Relaxed structures: In5PAs4

In In5PAs4, every In atom was replaced by Al or Ga. Each began in the structure of In5PAs4, and the atoms and the lattice relaxed within its symmetry.

Ga5PAs4 (R3m), held on the lattice of In5PAs4, relaxed in PBE (VASP):
{"group": "R3m", "cell": {"a": 4.345, "c": 53.187}, "sites": [["As", "3a", 0, 0, 0.0006], ["As", "3a", 0, 0, 0.1989], ["As", "3a", 0, 0, 0.4013], ["As", "3a", 0, 0, 0.5997], ["Ga", "3a", 0, 0, 0.1484], ["Ga", "3a", 0, 0, 0.3508], ["Ga", "3a", 0, 0, 0.5491], ["Ga", "3a", 0, 0, 0.7516], ["Ga", "3a", 0, 0, 0.95], ["P", "3a", 0, 0, 0.7995]]}
